Relaxed structures: SrCa2O3

Films of SrCa2O3 with (10-10) faces were cut to different thicknesses. Each has the bulk's composition, and bare surfaces. Indices refer to the conventional cell of the ordered crystal (P-3m1). On the cubic axes of the simpler crystal in which Ca and Sr aren't told apart, (10-10) is of the type {211}. The in-plane lattice was held at the bulk's, and all atoms relaxed.

SrCa2O3 (P-3m1), relaxed in HSE06 (VASP):
{"group": "P-3m1", "cell": {"a": 3.482, "c": 8.549}, "sites": [["Ca", "2d", "1/3", "2/3", 0.3398], ["O", "1b", 0, 0, 0.5], ["O", "2d", "1/3", "2/3", 0.8206], ["Sr", "1a", 0, 0, 0]]}

SrCa2O3 (P-3m1), relaxed in LDA (SIESTA):
{"group": "P-3m1", "cell": {"a": 3.42, "c": 8.396}, "sites": [["Ca", "2d", "1/3", "2/3", 0.3403], ["O", "1b", 0, 0, 0.5], ["O", "2d", "1/3", "2/3", 0.8192], ["Sr", "1a", 0, 0, 0]]}

The (10-10) surface of SrCa2O3 (P-3m1), 6.0 Å film, relaxed in HSE06 (VASP):
12
Lattice="3.4818 0 0 0 8.5489 0 0 0 17.9945" pbc="T T F"
Ca 0 4.04 6.657
Sr 1.741 0.101 6.869
O 0 7.188 7.121
O 0 1.955 7.394
O 1.741 4.586 7.765
Ca 0 5.914 8.942
Ca 1.741 2.635 9.052
O 0 3.963 10.23
O 1.741 6.594 10.6
O 1.741 1.361 10.873
Sr 0 8.448 11.126
Ca 1.741 4.509 11.338

The (10-10) surface of SrCa2O3 (P-3m1), 6.0 Å film, relaxed in PBEsol (VASP):
12
Lattice="3.4602 0 0 0 8.496 0 0 0 17.9945" pbc="T T F"
Ca 0 4.031 6.659
Sr 1.73 0.101 6.854
O 0 7.128 7.119
O 0 1.95 7.413
O 1.73 4.564 7.78
Ca 1.73 2.613 9.042
Ca 0 5.883 8.952
O 0 3.932 10.214
O 1.73 6.546 10.581
O 1.73 1.368 10.875
Sr 0 8.395 11.141
Ca 1.73 4.465 11.336

The (10-10) surface of SrCa2O3 (P-3m1), 6.0 Å film, relaxed in r2SCAN (VASP):
12
Lattice="3.4836 0 0 0 8.5561 0 0 0 17.9945" pbc="T T F"
Ca 0 4.096 6.649
Sr 1.742 0.098 6.844
O 0 7.163 7.095
O 0 1.968 7.386
O 1.742 4.607 7.787
Ca 1.742 2.635 9.029
Ca 0 5.921 8.966
O 0 3.95 10.207
O 1.742 6.588 10.609
O 1.742 1.393 10.899
Sr 0 8.458 11.15
Ca 1.742 4.46 11.345

The (10-10) surface of SrCa2O3 (P-3m1), 6.0 Å film, relaxed in LDA (SIESTA):
12
Lattice="3.42 0 0 0 8.3971 0 0 0 17.9945" pbc="T T F"
Ca 0 3.997 6.688
Sr 1.71 0.092 6.887
O 0 7.021 7.124
O 0 1.927 7.449
O 1.71 4.514 7.806
Ca 1.71 2.58 9.035
Ca 0 5.817 8.959
O 0 3.884 10.189
O 1.71 6.471 10.545
O 1.71 1.376 10.871
Sr 0 8.305 11.108
Ca 1.71 4.4 11.307

The (10-10) surface of SrCa2O3 (P-3m1), 9.0 Å film, relaxed in HSE06 (VASP):
18
Lattice="3.4818 0 0 0 8.5489 0 0 0 20.9912" pbc="T T F"
O 0 7.092 6.746
Ca 0 3.177 6.834
Sr 1.741 8.39 7.306
O 1.741 4.142 7.599
O 0 1.626 8.357
Ca 0 5.759 8.437
O 1.741 7.051 9.52
Ca 1.741 2.892 9.592
Sr 0 0 10.496
O 0 4.274 10.496
Ca 1.741 5.657 11.399
O 1.741 1.498 11.471
Ca 0 2.79 12.555
O 0 6.923 12.634
O 1.741 4.407 13.392
Sr 1.741 0.159 13.685
O 0 1.457 14.246
Ca 0 5.372 14.157

The (10-10) surface of SrCa2O3 (P-3m1), 9.0 Å film, relaxed in PBEsol (VASP):
18
Lattice="3.4602 0 0 0 8.496 0 0 0 20.9912" pbc="T T F"
O 0 7.03 6.768
Ca 0 3.131 6.85
Sr 1.73 8.342 7.321
O 1.73 4.104 7.621
O 0 1.612 8.395
Ca 0 5.709 8.449
O 1.73 7.005 9.508
Ca 1.73 2.871 9.605
Sr 0 0 10.496
O 0 4.248 10.496
Ca 1.73 5.625 11.386
O 1.73 1.491 11.483
Ca 0 2.787 12.543
O 0 6.884 12.596
O 1.73 4.392 13.37
Sr 1.73 0.154 13.67
Ca 0 5.365 14.141
O 0 1.466 14.223

The (10-10) surface of SrCa2O3 (P-3m1), 9.0 Å film, relaxed in r2SCAN (VASP):
18
Lattice="3.4836 0 0 0 8.5561 0 0 0 20.9912" pbc="T T F"
O 0 7.079 6.738
Ca 0 3.181 6.818
Sr 1.742 8.397 7.296
O 1.742 4.149 7.606
O 0 1.627 8.361
Ca 0 5.753 8.442
O 1.742 7.055 9.513
Ca 1.742 2.891 9.59
Sr 0 0 10.496
O 0 4.278 10.496
Ca 1.742 5.665 11.401
O 1.742 1.501 11.478
Ca 0 2.803 12.55
O 0 6.929 12.63
O 1.742 4.407 13.385
Sr 1.742 0.159 13.695
Ca 0 5.375 14.173
O 0 1.478 14.254

The (10-10) surface of SrCa2O3 (P-3m1), 9.0 Å film, relaxed in LDA (SIESTA):
18
Lattice="3.42 0 0 0 8.3971 0 0 0 20.9912" pbc="T T F"
O 0 6.943 6.818
Ca 0 3.085 6.895
Sr 1.71 8.25 7.367
O 1.71 4.055 7.661
O 0 1.595 8.434
Ca 0 5.635 8.476
O 1.71 6.921 9.513
Ca 1.71 2.837 9.621
Sr 0 0 10.496
O 0 4.199 10.496
Ca 1.71 5.56 11.37
O 1.71 1.477 11.478
Ca 0 2.762 12.515
O 0 6.802 12.557
O 1.71 4.343 13.33
Sr 1.71 0.147 13.624
Ca 0 5.312 14.096
O 0 1.455 14.173

The (10-10) surface of SrCa2O3 (P-3m1), 12.0 Å film, relaxed in HSE06 (VASP):
24
Lattice="3.4818 0 0 0 8.5489 0 0 0 23.9879" pbc="T T F"
O 0 7.054 6.736
Ca 0 3.197 6.827
Sr 1.741 8.363 7.264
O 1.741 4.142 7.617
O 0 1.622 8.326
Ca 0 5.753 8.464
O 1.741 7.037 9.505
Ca 1.741 2.889 9.587
Sr 0 0.004 10.428
O 0 4.247 10.521
O 1.741 1.511 11.5
Ca 1.741 5.655 11.463
Ca 0 2.894 12.525
O 0 7.038 12.488
O 1.741 4.302 13.467
Sr 1.741 8.545 13.56
Ca 0 5.66 14.401
O 0 1.512 14.483
Ca 1.741 2.796 15.524
O 1.741 6.927 15.662
O 0 4.407 16.371
Sr 0 0.186 16.724
Ca 1.741 5.352 17.161
O 1.741 1.495 17.251

The (10-10) surface of SrCa2O3 (P-3m1), 12.0 Å film, relaxed in PBEsol (VASP):
24
Lattice="3.4602 0 0 0 8.496 0 0 0 23.9879" pbc="T T F"
Ca 0 3.157 6.849
O 0 6.994 6.774
Sr 1.73 8.317 7.29
O 1.73 4.107 7.646
O 0 1.612 8.368
Ca 0 5.704 8.488
O 1.73 6.988 9.509
Ca 1.73 2.87 9.607
Sr 0 0.005 10.435
O 0 4.22 10.535
O 1.73 1.502 11.512
Ca 1.73 5.62 11.464
Ca 0 2.876 12.524
O 0 6.994 12.476
O 1.73 4.276 13.453
Sr 1.73 8.492 13.553
Ca 0 5.626 14.381
O 0 1.508 14.479
Ca 1.73 2.792 15.5
O 1.73 6.884 15.62
O 0 4.389 16.342
Sr 0 0.179 16.698
Ca 1.73 5.339 17.139
O 1.73 1.502 17.214

The (10-10) surface of SrCa2O3 (P-3m1), 12.0 Å film, relaxed in r2SCAN (VASP):
24
Lattice="3.4836 0 0 0 8.5561 0 0 0 23.9879" pbc="T T F"
O 0 7.04 6.73
Ca 0 3.204 6.808
Sr 1.742 8.369 7.255
O 1.742 4.15 7.622
O 0 1.625 8.326
Ca 0 5.746 8.469
O 1.742 7.04 9.499
Ca 1.742 2.888 9.583
Sr 0 0.005 10.424
O 0 4.25 10.521
O 1.742 1.514 11.504
Ca 1.742 5.659 11.463
Ca 0 2.897 12.525
O 0 7.042 12.484
O 1.742 4.306 13.467
Sr 1.742 8.551 13.563
Ca 0 5.668 14.405
O 0 1.516 14.489
Ca 1.742 2.81 15.519
O 1.742 6.931 15.662
O 0 4.406 16.366
Sr 0 0.187 16.733
Ca 1.742 5.352 17.179
O 1.742 1.516 17.258

The (10-10) surface of SrCa2O3 (P-3m1), 12.0 Å film, relaxed in LDA (SIESTA):
24
Lattice="3.42 0 0 0 8.3971 0 0 0 23.9879" pbc="T T F"
O 0 6.904 6.844
Ca 0 3.117 6.909
Sr 1.71 8.224 7.356
O 1.71 4.062 7.705
O 0 1.597 8.42
Ca 0 5.629 8.538
O 1.71 6.904 9.537
Ca 1.71 2.837 9.639
Sr 0 0.006 10.452
O 0 4.171 10.553
O 1.71 1.49 11.524
Ca 1.71 5.554 11.469
Ca 0 2.843 12.519
O 0 6.907 12.464
O 1.71 4.226 13.435
Sr 1.71 8.391 13.536
Ca 0 5.561 14.349
O 0 1.493 14.451
Ca 1.71 2.768 15.45
O 1.71 6.8 15.568
O 0 4.336 16.283
Sr 0 0.173 16.632
O 1.71 1.493 17.144
Ca 1.71 5.28 17.079
